Relaxed structures from a DFT study of F on As's site in GaAs (F-43m)

They can include metastable forms and reference structures, such as a clean host or a free molecule. Learned potentials proposed many of the starting structures, and made any amorphous part.

A periodic cell (As26FGa27, charge +2), relaxed in r2SCAN:
54
Lattice="-8.502 0 8.502 0 8.502 8.502 -8.502 8.502 0" pbc="T T T"
Ga -8.43 8.384 0.061
Ga -5.667 2.839 2.833
Ga -5.725 8.383 2.767
Ga -0.271 3.153 3.104
As -4.26 4.27 4.242
As -7.147 7.078 4.234
As -9.936 9.914 4.272
Ga -5.649 5.723 5.638
Ga -2.837 2.891 5.674
Ga -8.492 8.519 5.692
Ga -5.666 11.304 5.668
As -7.129 4.307 7.044
As -9.929 7.098 7.071
As -4.253 7.112 7.092
As -12.736 9.907 7.072
As -7.085 9.928 7.09
As -9.908 12.774 7.098
Ga -5.401 3.147 8.234
Ga -8.493 5.733 8.507
Ga -2.804 5.722 8.487
Ga -11.309 8.515 8.51
Ga -5.666 8.525 8.504
Ga -8.502 11.341 8.502
Ga -2.829 11.305 8.498
Ga -5.647 14.099 8.483
As -9.956 4.305 9.871
As -12.761 7.071 9.855
As -7.084 7.12 9.918
F -15.558 9.133 9.894
As -9.913 9.927 9.918
As -4.25 9.93 9.921
As -7.082 12.742 9.918
As -12.713 12.804 9.967
As -9.9 15.581 9.984
Ga -5.676 5.732 11.326
Ga -8.498 8.524 11.335
Ga -2.856 8.519 11.328
Ga -11.334 11.306 11.336
Ga -11.362 5.718 11.354
Ga -8.517 14.102 11.351
As -9.91 7.109 12.748
As -12.822 9.903 12.681
As -7.08 9.928 12.751
As -9.938 12.721 12.772
As -15.539 12.803 12.79
As -12.74 15.599 12.762
Ga -5.675 8.514 14.144
Ga -8.516 5.717 14.198
Ga -11.332 8.503 14.171
Ga -8.501 11.31 14.167
Ga -11.335 14.165 14.166
As -12.727 12.717 15.563
As -15.52 15.572 15.599
As -9.841 9.903 15.657

A periodic cell (As26FGa27), relaxed in r2SCAN:
54
Lattice="-8.502 0 8.502 0 8.502 8.502 -8.502 8.502 0" pbc="T T T"
Ga -5.658 2.843 2.842
Ga -5.686 8.299 2.808
Ga -2.778 0.076 2.852
As -9.765 10.041 4.102
As -4.242 4.262 4.257
As -7.126 7.035 4.278
Ga -8.517 8.573 5.614
Ga -5.649 0.073 5.72
Ga -2.832 2.839 5.673
Ga -8.485 2.859 5.709
Ga -11.333 5.703 5.667
Ga -5.649 5.67 5.694
As -9.954 7.193 7.044
As -7.111 4.313 7.121
As -4.251 7.12 7.085
As -7.082 9.948 7.065
As -9.92 12.767 7.082
As -12.902 10.039 7.237
Ga -11.292 2.857 8.517
Ga -2.856 5.675 8.483
Ga -8.541 5.787 8.461
Ga -5.669 8.55 8.502
Ga -11.386 8.573 8.48
Ga -8.507 11.345 8.493
Ga -5.645 14.11 8.481
Ga -8.475 16.803 8.521
Ga -6.016 2.911 8.852
As -9.881 4.311 9.892
As -12.718 7.033 9.871
As -7.083 7.144 9.92
F -15.561 8.838 9.901
As -9.937 9.949 9.917
As -4.229 9.948 9.919
As -7.082 12.742 9.92
As -12.787 12.818 9.946
As -9.942 15.542 9.967
Ga -8.16 2.917 10.997
Ga -8.499 8.552 11.332
Ga -11.376 11.361 11.317
Ga -11.308 5.669 11.354
Ga -5.622 5.792 11.377
Ga -8.52 14.111 11.357
As -9.915 7.119 12.749
As -12.829 9.906 12.673
As -15.556 12.819 12.716
As -7.083 9.949 12.772
As -9.948 12.726 12.784
As -12.707 15.7 12.795
Ga -8.519 5.672 14.142
Ga -14.186 11.362 14.127
Ga -11.336 8.531 14.165
As -12.718 12.726 15.555
As -15.538 15.536 15.557
As -9.842 9.902 15.662

A periodic cell (As26FGa27, charge +1, atomic moments summing to 0.5 μB), relaxed in r2SCAN:
54
Lattice="-8.502 0 8.502 0 8.502 8.502 -8.502 8.502 0" pbc="T T T"
Ga -2.814 2.815 -0.001
Ga -8.432 8.394 0.065
Ga -2.833 0.026 2.837
Ga -5.66 2.836 2.837
Ga -5.722 8.389 2.776
As -4.249 4.263 4.248
As -7.134 7.065 4.247
As -9.89 9.947 4.225
Ga -5.67 11.32 5.65
Ga -5.665 0.023 5.665
Ga -8.498 2.816 5.68
Ga -2.831 2.863 5.669
Ga -5.647 5.695 5.658
Ga -8.504 8.526 5.667
As -7.118 4.295 7.068
As -9.936 7.117 7.064
As -4.249 7.11 7.087
As -12.777 9.945 7.11
As -7.084 9.93 7.08
As -9.913 12.767 7.088
Ga -5.628 2.971 8.459
Ga -8.509 5.73 8.491
Ga -2.822 5.697 8.484
Ga -11.334 8.525 8.498
Ga -5.668 8.525 8.502
Ga -8.504 11.338 8.496
Ga -5.649 14.104 8.483
As -9.927 4.29 9.882
As -12.752 7.063 9.868
As -7.082 7.117 9.916
F -15.572 9.14 9.908
As -9.919 9.929 9.916
As -4.245 9.931 9.918
As -7.082 12.735 9.918
As -12.738 12.795 9.952
As -9.911 15.57 9.972
Ga -5.659 5.73 11.342
Ga -8.498 8.523 11.332
Ga -11.349 11.318 11.33
Ga -8.532 2.961 11.365
Ga -11.339 5.692 11.352
Ga -8.517 14.104 11.351
As -9.912 7.108 12.749
As -12.816 9.897 12.685
As -7.081 9.93 12.754
As -9.941 12.717 12.775
As -15.552 12.793 12.762
As -12.733 15.62 12.77
Ga -8.516 5.693 14.176
Ga -11.332 8.514 14.168
Ga -11.336 14.17 14.168
As -12.727 12.715 15.563
As -15.533 15.566 15.59
As -9.846 9.892 15.653

A periodic cell (As26FGa27, charge +2), relaxed in r2SCAN:
54
Lattice="-8.502 0 8.502 0 8.502 8.502 -8.502 8.502 0" pbc="T T T"
Ga -5.66 5.641 0.035
Ga -5.669 2.843 2.845
Ga -8.456 5.661 2.847
Ga -2.864 5.7 2.853
Ga -0.237 3.09 3.077
As -7.073 7.154 4.201
As -4.265 4.263 4.256
As -9.947 9.888 4.284
Ga -8.475 2.84 5.652
Ga -2.864 2.858 5.687
Ga -11.316 5.694 5.677
Ga -5.67 5.701 5.655
Ga -0.027 5.656 5.669
Ga -8.463 8.515 5.684
Ga -2.855 8.482 5.653
Ga -5.646 11.324 5.717
As -7.089 4.243 7.105
As -9.887 7.096 7.081
As -4.258 7.089 7.096
As -12.738 9.863 7.093
As -7.078 9.931 7.106
As -9.924 12.744 7.101
Ga -0.261 8.246 8.243
Ga -14.002 11.43 8.431
Ga -8.479 5.695 8.509
Ga -2.858 5.652 8.494
Ga -11.281 8.495 8.519
Ga -5.675 8.497 8.502
Ga -8.501 11.337 8.511
Ga -2.883 11.33 8.515
As -9.957 4.287 9.875
As -12.753 7.108 9.892
As -7.082 7.099 9.93
As -9.899 9.927 9.932
As -4.282 9.926 9.918
As -7.084 12.743 9.926
As -12.724 12.753 10.001
As -9.941 15.555 9.97
F -15.034 9.803 10.122
Ga -5.666 5.714 11.342
Ga -8.502 8.502 11.34
Ga -2.873 8.527 11.318
Ga -14.116 8.574 11.296
Ga -11.271 11.335 11.374
As -7.089 9.926 12.741
As -9.914 7.089 12.753
As -12.737 9.964 12.761
As -15.527 12.768 12.79
As -9.89 12.788 12.776
As -12.739 15.603 12.768
Ga -5.686 8.518 14.139
As -9.948 9.975 15.563
As -12.739 12.786 15.587
As -15.543 15.55 15.572

A periodic cell (As26FGa27, charge +1, atomic moments summing to 0.5 μB), relaxed in r2SCAN:
54
Lattice="-8.502 0 8.502 0 8.502 8.502 -8.502 8.502 0" pbc="T T T"
Ga -2.853 2.868 0.015
Ga -2.831 0.033 2.828
Ga -5.675 2.854 2.839
Ga -0.032 2.891 2.89
Ga -2.839 5.683 2.869
Ga -5.504 8.365 3.03
As -4.262 4.263 4.265
As -7.12 7.088 4.287
As -9.931 9.94 4.269
Ga -2.858 2.865 5.701
Ga -11.35 5.702 5.659
Ga -5.654 5.67 5.702
Ga -0.03 5.696 5.697
Ga -8.516 8.543 5.697
Ga -2.821 8.503 5.7
Ga -5.693 11.369 5.702
As -7.139 4.263 7.085
As -9.933 7.107 7.085
As -4.257 7.106 7.108
As -12.785 9.895 7.091
As -7.088 9.938 7.107
As -9.93 12.77 7.111
Ga -8.464 0.073 8.419
Ga -5.743 2.798 8.445
Ga -8.526 5.702 8.512
Ga -2.841 5.689 8.521
Ga -11.328 8.529 8.507
Ga -5.674 8.525 8.521
Ga -8.509 11.353 8.512
Ga -5.686 14.174 8.503
F -15.661 9.857 9.242
As -9.922 4.267 9.929
As -12.757 7.095 9.904
As -7.094 7.101 9.922
As -9.922 9.935 9.925
As -4.256 9.946 9.928
As -12.817 12.72 9.917
As -7.089 12.768 9.922
As -9.869 15.665 9.915
Ga -5.686 5.681 11.335
Ga -8.505 8.518 11.335
Ga -11.344 11.358 11.318
Ga -8.506 14.191 11.316
As -7.095 9.94 12.744
As -9.945 12.796 12.727
As -12.751 15.602 12.723
As -9.92 7.109 12.763
As -12.736 9.977 12.8
As -15.592 12.784 12.779
Ga -5.671 8.507 14.127
Ga -8.525 11.372 14.124
As -9.927 9.99 15.58
As -12.752 12.785 15.59
As -15.561 15.609 15.579

A periodic cell (As26FGa27), relaxed in r2SCAN:
54
Lattice="-8.502 0 8.502 0 8.502 8.502 -8.502 8.502 0" pbc="T T T"
Ga -5.69 8.277 2.801
Ga -2.819 5.636 2.858
Ga -11.284 8.561 2.861
As -9.777 10.03 4.106
As -4.253 4.223 4.262
As -7.135 7.022 4.278
Ga -0.025 5.642 5.649
Ga -8.541 8.55 5.609
Ga -8.492 2.838 5.712
Ga -5.657 5.645 5.69
Ga -2.848 8.491 5.659
Ga -14.145 8.556 5.73
Ga -11.352 11.304 5.683
As -9.965 7.158 7.046
As -7.112 4.287 7.12
As -4.262 7.09 7.092
As -7.095 9.915 7.057
As -9.931 12.73 7.083
As -12.917 10.023 7.248
Ga -11.3 2.826 8.515
Ga -2.86 5.646 8.485
Ga -8.551 5.75 8.456
Ga -11.405 8.544 8.47
Ga -5.682 8.523 8.504
Ga -8.522 11.305 8.495
Ga -5.653 14.083 8.487
Ga -8.499 16.765 8.503
Ga -6.061 2.881 8.885
As -9.897 4.286 9.896
As -12.72 7.003 9.878
As -7.093 7.108 9.92
F -15.512 8.833 9.874
As -9.958 9.911 9.918
As -4.234 9.916 9.918
As -7.091 12.703 9.919
As -12.795 12.789 9.939
As -9.949 15.52 9.976
Ga -8.177 2.911 11.005
Ga -8.507 8.525 11.332
Ga -11.389 11.335 11.316
Ga -5.668 11.306 11.349
Ga -5.627 5.758 11.376
Ga -8.52 14.086 11.359
As -9.918 7.087 12.748
As -12.834 9.878 12.677
As -15.567 12.796 12.723
As -7.093 9.915 12.784
As -9.953 12.7 12.777
As -12.721 15.672 12.79
Ga -14.195 11.33 14.125
Ga -11.345 14.177 14.164
As -9.857 9.87 15.65
As -12.731 12.698 15.557
As -15.541 15.509 15.554

A periodic cell (As63FGa64, charge +2), relaxed in r2SCAN:
128
Lattice="-11.336 0 11.336 0 11.336 11.336 -11.336 11.336 0" pbc="T T T"
Ga -5.677 2.845 2.838
Ga -5.67 8.507 2.845
Ga -8.558 11.203 2.776
Ga -2.867 5.721 2.856
Ga -0.284 3.128 3.118
As -4.257 4.265 4.25
As -7.09 7.087 4.245
As -9.967 9.896 4.254
As -12.785 12.727 4.283
Ga -8.498 2.845 5.66
Ga -2.861 2.869 5.697
Ga -5.668 5.686 5.669
Ga -0.021 5.721 5.703
Ga -8.489 8.509 5.665
Ga -2.848 8.526 5.682
Ga -11.326 11.339 5.7
Ga -8.504 14.145 5.674
As -7.086 4.264 7.081
As -9.936 7.106 7.069
As -4.251 7.095 7.087
As -12.763 9.92 7.084
As -7.091 9.936 7.081
As -15.587 12.745 7.085
As -9.922 12.761 7.096
As -12.751 15.601 7.094
Ga -5.642 2.866 8.477
Ga -8.481 5.722 8.468
Ga -2.834 5.687 8.505
Ga -11.337 8.518 8.506
Ga -5.655 8.527 8.489
Ga -0.01 8.507 8.505
Ga -14.162 11.344 8.51
Ga -8.501 11.343 8.51
Ga -11.34 14.18 8.512
Ga -5.666 14.16 8.5
Ga -8.501 16.981 8.493
As -9.951 4.301 9.889
As -12.758 7.095 9.913
As -7.077 7.115 9.912
As -15.587 9.918 9.909
As -9.922 9.931 9.919
As -4.246 9.935 9.925
As -18.392 12.725 9.89
As -12.752 12.76 9.922
As -7.085 12.757 9.92
As -15.582 15.6 9.921
As -9.917 15.585 9.921
As -12.746 18.424 9.926
Ga -8.222 3.126 11.056
Ga -11.323 5.732 11.349
Ga -5.633 5.722 11.316
Ga -14.166 8.516 11.336
Ga -8.492 8.531 11.327
Ga -2.831 8.509 11.325
Ga -16.971 11.337 11.346
Ga -11.334 11.347 11.339
Ga -5.674 11.343 11.336
Ga -2.84 14.145 11.338
Ga -14.162 14.18 11.333
Ga -8.503 14.169 11.338
Ga -11.335 16.996 11.338
Ga -5.657 16.981 11.335
Ga -8.482 19.777 11.317
Ga -11.277 22.538 11.39
As -12.783 4.3 12.72
As -15.601 7.103 12.737
As -18.416 9.895 12.704
F -21.244 11.95 12.741
As -15.577 12.76 12.75
As -9.918 7.131 12.754
As -12.753 9.931 12.75
As -7.084 9.932 12.756
As -9.919 12.757 12.753
As -4.262 12.761 12.758
As -18.391 15.637 12.785
As -12.752 15.586 12.754
As -7.086 15.586 12.751
As -15.571 18.442 12.771
As -9.918 18.409 12.754
As -12.754 21.232 12.802
Ga -8.514 5.731 14.158
Ga -11.345 8.531 14.18
Ga -5.671 8.518 14.171
Ga -14.163 11.343 14.171
Ga -8.504 11.347 14.169
Ga -2.866 11.338 14.16
Ga -16.998 14.146 14.168
Ga -11.335 14.169 14.168
Ga -14.179 16.982 14.171
Ga -8.502 16.996 14.17
Ga -11.354 19.778 14.189
As -18.507 12.741 15.5
As -12.76 7.115 15.596
As -15.59 9.934 15.58
As -9.916 9.931 15.588
As -12.751 12.757 15.586
As -7.087 12.76 15.586
As -21.223 15.637 15.617
As -15.6 15.571 15.59
As -9.921 15.585 15.586
As -18.414 18.431 15.593
As -12.77 18.386 15.605
As -15.585 21.256 15.598
Ga -8.502 8.516 17
Ga -17.032 11.34 16.975
Ga -11.336 11.342 16.998
Ga -5.676 11.344 16.997
Ga -14.172 14.161 17.006
Ga -17.005 16.998 17.003
Ga -11.336 16.982 17.013
Ga -14.171 19.83 17.005
As -12.746 9.933 18.426
As -15.586 12.747 18.421
As -9.914 12.761 18.41
As -18.417 15.57 18.406
As -12.756 15.571 18.434
As -21.237 18.439 18.436
As -15.587 18.416 18.42
As -18.411 21.254 18.42
Ga -8.511 11.337 19.804
Ga -11.334 14.147 19.831
Ga -14.169 16.999 19.838
Ga -17.003 19.83 19.837
Ga -14.139 11.34 19.868
As -18.402 18.384 21.236
As -12.665 12.743 21.342
As -15.572 15.571 21.251
As -21.203 21.23 21.25

A periodic cell (As63FGa64, charge +1, atomic moments summing to 0.5 μB), relaxed in r2SCAN:
128
Lattice="-11.336 0 11.336 0 11.336 11.336 -11.336 11.336 0" pbc="T T T"
Ga -2.823 2.818 0.009
Ga -2.837 0.006 2.841
Ga -2.848 5.687 2.85
Ga -5.663 8.491 2.846
Ga -8.546 11.189 2.788
As -4.253 4.247 4.248
As -7.089 7.072 4.248
As -12.723 12.763 4.221
As -9.96 9.88 4.26
Ga -5.698 11.332 5.639
Ga -5.667 0.003 5.67
Ga -2.829 2.843 5.663
Ga -5.665 5.665 5.67
Ga -0.017 5.688 5.682
Ga -8.491 8.491 5.672
Ga -2.84 8.508 5.674
Ga -11.342 11.342 5.67
Ga -8.511 14.153 5.657
As -7.09 4.247 7.083
As -9.928 7.086 7.081
As -4.252 7.085 7.085
As -12.761 9.922 7.077
As -7.091 9.924 7.084
As -9.922 12.748 7.08
As -15.589 12.754 7.087
As -12.75 15.583 7.087
Ga -8.499 0.004 8.498
Ga -11.331 2.816 8.513
Ga -5.675 2.845 8.509
Ga -14.169 5.663 8.504
Ga -8.486 5.687 8.49
Ga -2.837 5.665 8.5
Ga -11.338 8.512 8.496
Ga -5.662 8.509 8.497
Ga -0.012 8.491 8.498
Ga -14.172 11.338 8.501
Ga -8.507 11.337 8.505
Ga -2.804 11.332 8.533
Ga -11.335 14.164 8.504
Ga -5.664 14.156 8.498
Ga -8.5 16.977 8.487
As -9.944 4.284 9.907
As -12.763 7.102 9.909
As -7.086 7.1 9.92
As -15.595 9.921 9.911
As -9.923 9.92 9.919
As -4.25 9.924 9.925
As -7.083 12.748 9.917
As -18.45 12.757 9.949
As -12.755 12.751 9.917
As -15.586 15.584 9.925
As -9.916 15.577 9.916
As -12.75 18.408 9.923
Ga -8.462 2.96 11.296
Ga -11.345 5.706 11.331
Ga -5.657 5.689 11.321
Ga -14.177 8.512 11.335
Ga -8.504 8.513 11.339
Ga -2.838 8.491 11.325
Ga -17 11.34 11.333
Ga -11.336 11.339 11.336
Ga -5.671 11.337 11.341
Ga -14.169 14.164 11.337
Ga -8.502 14.161 11.336
Ga -11.336 16.984 11.337
Ga -5.653 16.977 11.334
Ga -8.485 19.775 11.319
Ga -11.289 22.525 11.38
As -12.766 4.283 12.733
As -15.593 7.086 12.744
As -18.41 9.878 12.713
As -12.754 9.921 12.749
F -21.247 11.866 12.739
As -9.92 7.096 12.754
As -7.084 9.921 12.757
As -15.593 12.75 12.751
As -4.245 12.748 12.756
As -9.919 12.751 12.753
As -18.409 15.62 12.778
As -12.757 15.577 12.757
As -7.082 15.577 12.751
As -15.582 18.422 12.763
As -9.919 18.4 12.754
As -12.763 21.217 12.793
Ga -11.363 2.949 14.197
Ga -8.499 5.705 14.179
Ga -11.336 8.513 14.17
Ga -5.663 8.512 14.172
Ga -14.168 11.337 14.166
Ga -8.502 11.339 14.17
Ga -17.016 14.152 14.165
Ga -11.337 14.161 14.171
Ga -5.669 14.164 14.169
Ga -14.185 16.978 14.174
Ga -8.503 16.984 14.17
Ga -11.353 19.777 14.187
As -18.503 12.73 15.508
As -12.753 7.098 15.587
As -15.588 9.924 15.583
As -9.915 9.921 15.587
As -12.755 12.747 15.589
As -7.082 12.751 15.589
As -21.235 15.619 15.601
As -15.605 15.563 15.592
As -9.923 15.577 15.59
As -18.413 18.437 15.597
As -12.77 18.382 15.604
As -15.58 21.257 15.595
Ga -8.501 8.512 17.011
Ga -11.331 11.336 17.002
Ga -14.175 14.155 17.008
Ga -8.503 14.164 17.002
Ga -17.007 16.998 17.002
Ga -11.34 16.978 17.019
Ga -14.172 19.828 17.006
As -12.748 9.925 18.422
As -15.587 12.734 18.422
As -9.917 12.75 18.426
As -18.417 15.562 18.403
As -12.759 15.563 18.437
As -21.246 18.422 18.427
As -15.588 18.411 18.421
As -18.413 21.257 18.429
Ga -17.004 19.827 19.838
As -15.57 15.563 21.25
As -18.404 18.379 21.238
As -21.214 21.213 21.244
As -12.673 12.731 21.337

A periodic cell (As26FGa27, charge +2), relaxed in r2SCAN:
54
Lattice="-8.502 0 8.502 0 8.502 8.502 -8.502 8.502 0" pbc="T T T"
Ga -2.85 5.672 2.854
Ga -5.468 8.283 3.001
Ga -0.266 3.104 3.089
As -4.262 4.235 4.246
As -7.119 7.055 4.251
As -9.943 9.884 4.276
Ga -2.853 2.851 5.687
Ga -5.645 5.655 5.68
Ga -0.017 5.675 5.685
Ga -8.481 8.51 5.691
Ga -2.803 8.467 5.692
Ga -5.67 11.301 5.695
As -7.139 4.24 7.061
As -9.918 7.074 7.06
As -4.248 7.078 7.095
As -12.753 9.852 7.058
As -7.075 9.904 7.1
As -9.913 12.741 7.093
Ga -5.551 2.93 8.324
Ga -8.498 5.695 8.498
Ga -16.924 8.502 8.451
Ga -11.304 8.494 8.494
Ga -5.661 8.49 8.508
Ga -8.501 11.319 8.498
Ga -2.853 11.299 8.483
Ga -5.682 14.109 8.47
Ga -11.306 14.187 8.495
F -15.624 9.582 9.396
As -9.957 4.268 9.868
As -12.748 7.043 9.852
As -7.082 7.078 9.913
As -9.908 9.897 9.909
As -4.251 9.911 9.913
As -12.75 12.731 9.933
As -7.081 12.728 9.906
As -9.857 15.623 9.92
Ga -5.669 5.677 11.313
Ga -8.495 8.489 11.326
Ga -2.836 8.495 11.299
Ga -11.31 11.312 11.31
Ga -5.669 11.321 11.324
Ga -8.5 14.136 11.3
As -9.91 7.077 12.745
As -7.082 9.905 12.731
As -9.919 12.746 12.725
As -12.73 15.569 12.72
As -12.73 9.934 12.761
As -15.542 12.762 12.782
Ga -5.67 8.469 14.107
Ga -8.513 11.312 14.118
Ga -11.328 14.157 14.142
As -9.883 9.929 15.594
As -12.733 12.737 15.562
As -15.544 15.563 15.562

A periodic cell (As26FGa27, charge +2), relaxed in r2SCAN:
54
Lattice="-8.502 0 8.502 0 8.502 8.502 -8.502 8.502 0" pbc="T T T"
Ga -2.834 5.666 2.866
Ga -0.209 3.021 2.998
Ga -5.437 8.263 3.09
As -4.261 4.247 4.258
As -7.133 7.059 4.282
As -9.939 9.889 4.275
Ga -2.832 2.869 5.687
Ga -11.357 5.688 5.671
Ga -5.649 5.665 5.69
Ga -0.018 5.704 5.709
Ga -8.494 8.523 5.713
Ga -2.824 8.48 5.701
Ga -5.696 11.337 5.708
As -7.156 4.271 7.068
As -9.938 7.102 7.086
As -4.263 7.093 7.111
As -12.749 9.89 7.085
As -7.089 9.924 7.115
As -9.915 12.763 7.112
Ga -5.501 3.046 8.302
Ga -8.533 0.049 8.51
Ga -8.514 5.717 8.514
Ga -2.814 5.704 8.509
Ga -11.311 8.524 8.53
Ga -5.679 8.507 8.523
Ga -8.506 11.342 8.52
Ga -2.892 11.331 8.489
Ga -5.709 14.156 8.504
F -15.998 9.765 9.583
As -9.959 4.266 9.868
As -12.749 7.064 9.89
As -7.099 7.098 9.932
As -9.912 9.926 9.938
As -4.272 9.929 9.928
As -7.093 12.752 9.933
As -12.746 12.774 9.966
As -9.907 15.627 9.957
Ga -5.688 5.703 11.342
Ga -2.874 8.511 11.335
Ga -11.317 11.334 11.337
Ga -5.683 11.338 11.345
Ga -8.521 14.153 11.323
Ga -8.507 8.508 11.35
As -9.92 7.091 12.761
As -7.101 9.931 12.758
As -12.74 9.964 12.793
As -15.57 12.771 12.777
As -9.942 12.776 12.759
As -12.771 15.6 12.763
Ga -8.538 11.33 14.143
Ga -5.699 8.512 14.156
As -9.94 9.955 15.595
As -12.775 12.777 15.585
As -15.582 15.633 15.628

A periodic cell (As63FGa64), relaxed in r2SCAN:
128
Lattice="-11.336 0 11.336 0 11.336 11.336 -11.336 11.336 0" pbc="T T T"
Ga -5.655 2.83 2.834
Ga -5.644 8.463 2.848
Ga -8.518 11.111 2.81
Ga -14.109 11.392 2.852
As -12.552 12.859 4.054
As -4.231 4.245 4.246
As -7.074 7.058 4.263
As -9.956 9.853 4.286
Ga -11.352 11.388 5.611
Ga -14.088 14.161 5.591
Ga -8.503 2.829 5.682
Ga -11.338 5.648 5.691
Ga -5.655 5.642 5.685
Ga -14.167 8.513 5.667
Ga -8.489 8.469 5.688
Ga -2.839 8.514 5.674
Ga -16.984 11.357 5.687
As -12.756 9.966 7.05
As -7.092 4.245 7.108
As -9.924 7.077 7.101
As -4.25 7.086 7.087
As -7.089 9.924 7.08
As -15.587 12.798 7.088
As -9.917 12.759 7.061
As -12.745 15.583 7.07
Ga -11.315 2.848 8.544
Ga -2.848 5.645 8.493
Ga -14.168 5.682 8.503
Ga -8.498 5.67 8.525
Ga -17.003 8.512 8.504
Ga -11.34 8.547 8.471
Ga -5.662 8.514 8.499
Ga -8.506 11.349 8.493
Ga -14.186 11.356 8.484
Ga -11.334 14.165 8.491
Ga -11.347 19.803 8.481
Ga -19.819 11.389 8.562
Ga -17.089 14.157 8.59
As -7.084 7.107 9.921
As -12.785 7.163 9.886
As -9.919 9.937 9.913
As -4.244 9.926 9.926
As -15.621 9.966 9.915
As -12.762 12.76 9.911
As -7.079 12.758 9.913
As -15.607 15.581 9.93
As -9.916 15.579 9.911
As -12.761 18.397 9.912
As -9.936 4.292 9.959
As -18.623 12.855 10.125
Ga -11.379 5.748 11.292
Ga -5.69 5.671 11.335
Ga -14.2 8.548 11.331
Ga -8.506 8.522 11.342
Ga -11.342 11.35 11.33
Ga -17.062 11.385 11.32
Ga -5.659 11.351 11.341
Ga -14.182 14.165 11.34
Ga -8.499 14.167 11.334
Ga -11.34 16.984 11.332
Ga -14.186 19.808 11.326
Ga -8.481 19.768 11.323
Ga -11.323 22.445 11.34
Ga -14.127 2.846 11.357
Ga -8.913 2.895 11.747
As -12.716 4.294 12.737
As -15.568 7.075 12.745
As -18.379 9.844 12.717
F -21.203 11.6 12.734
As -9.919 7.106 12.755
As -12.759 9.938 12.753
As -7.077 9.938 12.756
As -15.612 12.759 12.755
As -9.919 12.756 12.754
As -4.225 12.76 12.753
As -18.462 15.629 12.773
As -12.761 15.58 12.756
As -7.075 15.579 12.751
As -15.601 18.415 12.762
As -9.915 18.388 12.755
As -12.779 21.191 12.798
Ga -10.947 2.906 13.782
Ga -17.047 14.182 14.149
Ga -14.149 5.67 14.176
Ga -11.332 8.522 14.168
Ga -5.634 8.55 14.178
Ga -14.179 11.35 14.166
Ga -8.494 11.351 14.177
Ga -11.338 14.167 14.173
Ga -14.192 16.983 14.175
Ga -8.494 16.981 14.179
Ga -19.792 17.089 14.216
Ga -11.346 19.769 14.189
As -18.515 12.728 15.493
As -12.753 7.106 15.589
As -15.593 9.923 15.582
As -9.916 9.938 15.594
As -12.758 12.758 15.593
As -7.074 12.761 15.598
As -21.235 15.633 15.551
As -15.614 15.569 15.59
As -9.921 15.578 15.597
As -12.773 18.383 15.608
As -18.384 18.502 15.623
As -15.547 21.305 15.592
Ga -11.339 5.671 16.985
Ga -8.494 8.55 17.036
Ga -17.041 11.338 16.967
Ga -11.33 11.351 17.013
Ga -19.859 14.181 16.961
Ga -14.179 14.17 17.012
Ga -17.003 17.017 17.003
As -12.746 9.925 18.428
As -15.589 12.738 18.418
As -9.919 12.76 18.448
As -18.416 15.569 18.394
As -12.757 15.571 18.447
As -21.245 18.413 18.405
As -15.586 18.434 18.421
As -18.415 21.304 18.459
Ga -16.995 14.17 19.829
Ga -19.833 16.981 19.816
Ga -14.138 11.339 19.87
As -18.397 18.381 21.233
As -21.21 21.182 21.22
As -12.663 12.729 21.344
As -15.559 15.569 21.25
Ga -16.98 16.981 22.668

A periodic cell (As26FGa27), relaxed in r2SCAN:
54
Lattice="-8.502 0 8.502 0 8.502 8.502 -8.502 8.502 0" pbc="T T T"
Ga -2.833 5.649 2.836
Ga -5.555 8.448 2.912
As -4.266 4.239 4.24
As -7.092 7.086 4.24
As -9.906 9.921 4.192
Ga -8.523 8.511 5.642
Ga -2.845 2.834 5.66
Ga -5.672 5.657 5.666
Ga -0.01 5.652 5.65
Ga -2.828 8.486 5.674
As -7.107 4.235 7.09
As -9.942 7.096 7.055
As -4.26 7.082 7.08
As -12.808 9.911 7.102
As -7.099 9.918 7.062
As -9.926 12.746 7.079
Ga -8.516 0.103 8.512
Ga -8.536 5.676 8.473
Ga -2.85 5.656 8.489
Ga -11.35 8.505 8.482
Ga -5.689 8.504 8.485
Ga -8.513 11.328 8.489
Ga -14.297 11.243 8.577
As -9.921 4.236 9.896
As -12.745 7.064 9.9
As -7.107 7.085 9.896
As -9.935 9.917 9.905
As -4.272 9.926 9.895
As -12.808 12.713 9.905
As -7.102 12.758 9.901
As -9.921 15.618 9.904
F -15.052 9.694 10.319
Ga -16.925 11.209 11.151
Ga -5.696 5.659 11.318
Ga -8.517 8.5 11.317
Ga -2.861 8.509 11.32
Ga -11.345 11.345 11.319
Ga -5.689 11.335 11.315
Ga -8.512 14.186 11.31
As -9.924 7.079 12.746
As -7.109 9.925 12.734
As -15.623 12.7 12.679
As -9.936 12.778 12.727
As -12.785 15.591 12.727
As -12.72 9.939 12.783
Ga -14.197 11.35 14.146
Ga -8.524 11.358 14.142
Ga -11.363 14.185 14.144
Ga -5.693 8.504 14.15
As -9.945 9.953 15.562
As -12.784 12.774 15.561
As -15.618 15.625 15.598
Ga -11.369 11.361 16.98
Ga -14.199 14.184 16.985
